Orthorhombic Ti4Ag3Au5 from first principles

This crystal was built from TiAg2 (P4/nmm) by replacing 62.5% of the Ag by Au in an ordered pattern.

VASP relaxed the cell in r2SCAN, with PBE PAW potentials (Ti_sv, Ag, Au), a 450 eV cutoff, Gaussian smearing of 0.1 eV. A copy was also relaxed with PBEsol (VASP) and the machine-learned potential PET-OMat-S.

Computing times, on virtual CPUs of a shared Intel Xeon server
Method | k-points | One run
r2SCAN (VASP) | 8×8×8 | 4 min on 12 CPUs
PBEsol (VASP) | 8×8×8 | 3.9 min on 6 CPUs
OFR2 (VASP) | 8×8×8 | 3.9 min on 6 CPUs
PET-OMat-S | n/a | under 1 s on 1 CPU
One run is the wall time to compute the 12-atom cell from scratch, at fixed geometry with those k-points, plus any analysis of its bands, orbitals and charges, which differs between methods.

The cell's proportions changed by 23% as it relaxed. The density of states is a broadened average over interpolated bands, and can be 20% or more from the value at the Fermi level itself.

Method | Formation energy (eV/atom) | Volume per atom (Å³) | Bulk modulus (GPa) | Density of states within 0.4 eV of E_F (states/eV per atom)
r2SCAN | −0.230 | 17.26 | n/a | 0.41
PBEsol | −0.216 | 16.68 | n/a | 0.43
PET-OMat-S | −0.220 | 17.56 | 112 | n/a

It has no band gap in r2SCAN. The force field EAM has no result, as it relaxes the crystal to another structure.

At 0 K, PET-OMat-S finds no imaginary vibration in a supercell of 48 atoms.

The crystal is orthorhombic (Imm2). Its primitive cell in POSCAR format:
Ti4Ag3Au5
1.0
-3.063 3.063 0
-3.0652 -3.0652 0
3.0641 0.0011 11.0285
Ti Au Ag
4 5 3
Direct
0.7926 0.7926 0.0851
0.291 0.291 0.0819
0.7099 0.2099 0.9197
0.2104 0.7104 0.9208
0.9567 0.9567 0.4135
0.5432 0.0432 0.5865
0.6331 0.6331 0.7662
0.3683 0.8683 0.2366
0.868 0.368 0.236
0.457 0.457 0.4139
0.0429 0.5429 0.5858
0.127 0.127 0.754